Relaxed structures: WMoS3Te

One point defect at a time was put into WMoS3Te: S vacancy (site 1 of 3); S-on-Mo antisite; Mo-on-W antisite. The perfect cell has 24 atoms. Its lattice was held, and the atoms relaxed.

WMoS3Te (P3m1), relaxed in PBE+D3(BJ) (GPAW):
{"group": "P3m1", "cell": {"a": 3.232, "c": 12.446}, "sites": [["Mo", "1b", "1/3", "2/3", 0.2443], ["S", "1b", "1/3", "2/3", 0.8897], ["S", "1c", "2/3", "1/3", 0.1204], ["S", "1c", "2/3", "1/3", 0.3678], ["Te", "1b", "1/3", "2/3", 0.6102], ["W", "1c", "2/3", "1/3", 0.7675]]}

A neutral S vacancy (site 1 of 3) in WMoS3Te (P3m1), 24-atom cell, spin-polarized, relaxed in PBE+D3(BJ) (GPAW):
{"group": "P3m1", "cell": {"a": 6.464, "c": 12.446}, "sites": [["Mo", "1b", "1/3", "2/3", 0.7563], ["Mo", "3d", 0.3309, 0.1654, 0.7557], ["S", "1a", 0, 0, 0.8762], ["S", "1b", "1/3", "2/3", 0.1106], ["S", "3d", 0.0024, 0.5012, 0.6329], ["S", "3d", 0.3336, 0.1668, 0.1104], ["S", "3d", 0.503, 0.006, 0.8793], ["Te", "1b", "1/3", "2/3", 0.3898], ["Te", "3d", 0.3325, 0.1663, 0.39], ["W", "1a", 0, 0, 0.2319], ["W", "3d", 0.5001, 0.0002, 0.2325]]}

A neutral S-on-Mo antisite in WMoS3Te (P3m1), 24-atom cell, spin-polarized, relaxed in PBE+D3(BJ) (GPAW):
{"group": "P3m1", "cell": {"a": 6.464, "c": 12.446}, "sites": [["Mo", "3d", 0.006, 0.503, 0.7447], ["S", "1a", 0, 0, 0.1118], ["S", "1a", 0, 0, 0.8067], ["S", "1c", "2/3", "1/3", 0.6245], ["S", "1c", "2/3", "1/3", 0.8664], ["S", "3d", 0.1659, 0.3318, 0.6273], ["S", "3d", 0.1737, 0.3474, 0.8785], ["S", "3d", 0.5003, 0.0007, 0.1121], ["Te", "1a", 0, 0, 0.3914], ["Te", "3d", 0.0009, 0.5004, 0.3919], ["W", "1c", "2/3", "1/3", 0.2343], ["W", "3d", 0.1667, 0.3333, 0.2338]]}

A neutral Mo-on-W antisite in WMoS3Te (P3m1), 24-atom cell, relaxed in PBE+D3(BJ) (GPAW):
{"group": "P3m1", "cell": {"a": 6.464, "c": 12.446}, "sites": [["Mo", "1a", 0, 0, 0.2334], ["Mo", "1b", "1/3", "2/3", 0.7558], ["Mo", "3d", 0.3333, 0.1667, 0.7557], ["S", "1a", 0, 0, 0.6322], ["S", "1a", 0, 0, 0.8796], ["S", "1b", "1/3", "2/3", 0.1105], ["S", "3d", 0, 0.5, 0.6322], ["S", "3d", 0.333, 0.1665, 0.1106], ["S", "3d", 0.5, 0.0001, 0.8796], ["Te", "1b", "1/3", "2/3", 0.3889], ["Te", "3d", 0.3326, 0.1663, 0.3896], ["W", "3d", 0.5007, 0.0014, 0.232]]}
